Fe3SSe2 (P3m1)

This crystal was derived from Cu3SSe2 (P3m1; itself made from CuSe by substitution) by replacing Cu by Fe.

PBE: plane-wave DFT (VASP), gave the structure
SevenNet-l3i5: machine-learned potential, relaxed for itself

Computing times, on virtual CPUs of a shared server
Method | k-points | One run
PBE (VASP) | 9×9×2 | 5 min on 8 CPUs
SevenNet-l3i5 | n/a | under 1 s on 1 CPU
One run is the wall time to compute the 12-atom cell from scratch, at fixed geometry with those k-points, plus any analysis of its bands, orbitals and charges, which differs between methods.

An atom moved by 0.9 Å as the cell relaxed, so its bonds may not be those that it was built with. The cell's proportions changed by 23% as it relaxed. The density of states is a broadened average over interpolated bands, and can be 20% or more from the value at the Fermi level itself. The formation energy's elemental references include the S8 molecule. The spins were started parallel, and another order may lie lower.

Formation energy (eV/atom): PBE gives −0.090, SevenNet-l3i5 gives −0.145
Spin moment per atom (μB): PBE gives 1.06
Volume per atom (Å³): PBE gives 19.96, SevenNet-l3i5 gives 17.38
Density of states within 0.4 eV of E_F (states/eV per atom): PBE gives 1.10

It has no band gap in PBE, and the states at the Fermi level are mainly Fe d. Local-orbital PBE in the program CP2K has no result, as it didn't converge within the allowed steps.

At 0 K, SevenNet-l3i5 finds a vibration that is very soft or unstable.

The crystal is trigonal, P3m1 (No. 156), with a = 3.707 Å, c = 20.117 Å. Its sites are S 1b (1/3, 2/3, 0.2499), 1a (0, 0, 0.5873); Fe 1c (2/3, 1/3, 0.2998), 1b (1/3, 2/3, 0.7910), 1c (2/3, 1/3, 0.6122), 1b (1/3, 2/3, 0.1387), 1b (1/3, 2/3, 0.3601), 1c (2/3, 1/3, 0.8495); Se 1c (2/3, 1/3, 0.7293), 1a (0, 0, 0.0891), 1a (0, 0, 0.4017), 1a (0, 0, 0.8914).